Relaxed structures: HfNbC2

In HfNbC2, one C atom in 18 was replaced by Si or P. All runs used one cell of 36 atoms, in which the atoms and the lattice relaxed.

HfNbC2 (P3m1), relaxed in r2SCAN (VASP):
{"group": "P3m1", "cell": {"a": 3.197, "c": 5.32}, "sites": [["C", "1a", 0, 0, 0.2585], ["C", "1a", 0, 0, 0.7414], ["Hf", "1c", "2/3", "1/3", 0.9998], ["Nb", "1b", "1/3", "2/3", 0.5003]]}

HfNbC2 (P3m1), relaxed in PBEsol (VASP):
{"group": "P3m1", "cell": {"a": 3.187, "c": 5.247}, "sites": [["C", "1a", 0, 0, 0.26], ["C", "1a", 0, 0, 0.7399], ["Hf", "1c", "2/3", "1/3", 0.9997], ["Nb", "1b", "1/3", "2/3", 0.5004]]}

Si substituting for C in HfNbC2 (P3m1), 1 in 18, relaxed in r2SCAN (VASP):
{"group": "R3m", "cell": {"a": 9.717, "c": 15.993}, "sites": [["C", "3a", 0, 0, 0.2267], ["C", "3a", 0, 0, 0.411], ["C", "3a", 0, 0, 0.5811], ["C", "3a", 0, 0, 0.7566], ["C", "3a", 0, 0, 0.9216], ["C", "18c", 0.0001, 0.3366, 0.2481], ["C", "18c", 0.0026, 0.3307, 0.4189], ["Hf", "9b", 0.2176, 0.4352, 0.6622], ["Hf", "9b", 0.2211, 0.1105, 0.6689], ["Hf", "9b", 0.222, 0.111, 0.3324], ["Nb", "9b", 0.079, 0.5395, 0.8354], ["Nb", "9b", 0.1092, 0.2184, 0.5001], ["Nb", "9b", 0.1106, 0.5553, 0.5002], ["Si", "3a", 0, 0, 0.1038]]}

Si substituting for C in HfNbC2 (P3m1), 1 in 18, relaxed in PBEsol (VASP):
{"group": "R3m", "cell": {"a": 9.683, "c": 15.779}, "sites": [["C", "3a", 0, 0, 0.2271], ["C", "3a", 0, 0, 0.4126], ["C", "3a", 0, 0, 0.5807], ["C", "3a", 0, 0, 0.7571], ["C", "3a", 0, 0, 0.9205], ["C", "18c", 0.0006, 0.3371, 0.2477], ["C", "18c", 0.0024, 0.3384, 0.086], ["Hf", "9b", 0.2173, 0.4346, 0.6626], ["Hf", "9b", 0.2206, 0.1103, 0.6686], ["Hf", "9b", 0.2214, 0.1107, 0.332], ["Nb", "9b", 0.0808, 0.5404, 0.8361], ["Nb", "9b", 0.1095, 0.219, 0.4998], ["Nb", "9b", 0.1102, 0.5551, 0.5002], ["Si", "3a", 0, 0, 0.1021]]}

P substituting for C in HfNbC2 (P3m1), 1 in 18, relaxed in r2SCAN (VASP):
{"group": "R3m", "cell": {"a": 9.688, "c": 16.051}, "sites": [["C", "3a", 0, 0, 0.2242], ["C", "3a", 0, 0, 0.4096], ["C", "3a", 0, 0, 0.5806], ["C", "3a", 0, 0, 0.7569], ["C", "3a", 0, 0, 0.9208], ["C", "18c", 0.0009, 0.3313, 0.4189], ["C", "18c", 0.0015, 0.338, 0.2482], ["Hf", "9b", 0.2177, 0.4355, 0.6618], ["Hf", "9b", 0.2208, 0.1104, 0.6685], ["Hf", "9b", 0.2212, 0.4423, 0.0006], ["Nb", "9b", 0.0806, 0.5403, 0.8372], ["Nb", "9b", 0.1094, 0.2189, 0.4996], ["Nb", "9b", 0.1097, 0.5549, 0.4994], ["P", "3a", 0, 0, 0.1038]]}

P substituting for C in HfNbC2 (P3m1), 1 in 18, relaxed in PBEsol (VASP):
{"group": "R3m", "cell": {"a": 9.651, "c": 15.835}, "sites": [["C", "3a", 0, 0, 0.2259], ["C", "3a", 0, 0, 0.4115], ["C", "3a", 0, 0, 0.5802], ["C", "3a", 0, 0, 0.7572], ["C", "3a", 0, 0, 0.919], ["C", "18c", 0.0012, 0.3313, 0.4193], ["C", "18c", 0.0015, 0.3382, 0.2478], ["Hf", "9b", 0.2179, 0.4358, 0.6625], ["Hf", "9b", 0.2203, 0.1102, 0.6684], ["Hf", "9b", 0.2218, 0.4435, 0.9997], ["Nb", "9b", 0.0821, 0.5411, 0.8373], ["Nb", "9b", 0.1095, 0.5548, 0.4996], ["Nb", "9b", 0.1097, 0.2194, 0.4995], ["P", "3a", 0, 0, 0.1026]]}
